Crystal record: In3Ga5P6AsSb (Cm)

This crystal was derived from In8P6AsSb (Cm; itself made from InP by substitution) by replacing 62.5% of the In by Ga in an ordered pattern.

Method
VASP relaxed the cell in PBE, with PBE PAW potentials (P, Ga_d, As, In_d, Sb), a 450 eV cutoff, Gaussian smearing of 0.02 eV. That geometry also served for the hybrid B3LYP (VASP).

Computing times, on virtual CPUs of a shared server
Method | k-points | One run
PBE (VASP) | 6×3×6 | not given
MS2 (GPAW) | 6×3×6 | 37 min on 8 CPUs
B3LYP (VASP) | 3×2×3 | not given
One run is the wall time to compute the 16-atom cell from scratch, at fixed geometry with those k-points, plus any analysis of its bands, orbitals and charges, which differs between methods.

The formation energy's elemental references include orthorhombic P.

Structure
The crystal is monoclinic, Cm (No. 8), with a = 26.894 Å, b = 4.093 Å, c = 7.100 Å, β = 95.5°. Its sites are P 2a (0.4026, 0, 0.479), 2a (0.7863, 0, 0.585), 2a (0.1540, 0, 0.710), 2a (0.9065, 0, 0.960), 2a (0.2763, 0, 0.104), 2a (0.0328, 0, 0.330); As 2a (0.6585, 0, 0.225); Ga 2a (0.9959, 0, 0.015), 2a (0.7521, 0, 0.259), 2a (0.1235, 0, 0.373), 2a (0.8763, 0, 0.627), 2a (0.6317, 0, 0.873); In 2a (0.3719, 0, 0.124), 2a (0.4978, 0, 0.483), 2a (0.2502, 0, 0.743); Sb 2a (0.5336, 0, 0.858).

Properties
Band gap (eV): PBE gives 0.00, B3LYP gives 0.96
Formation energy (eV/atom): PBE gives −0.270
Volume per atom (Å³): PBE gives 24.31

It has no band gap in PBE. The tight-binding model GFN1-xTB has no result, as it failed a test of convergence.

Stability
At 0 K, the machine-learned potential MACE-MPA-0 finds no imaginary vibration in a supercell of 32 atoms. Its PBE energy of mixing from In8P6AsSb and Ga8P6AsSb in the Cm structure is +20 meV/atom.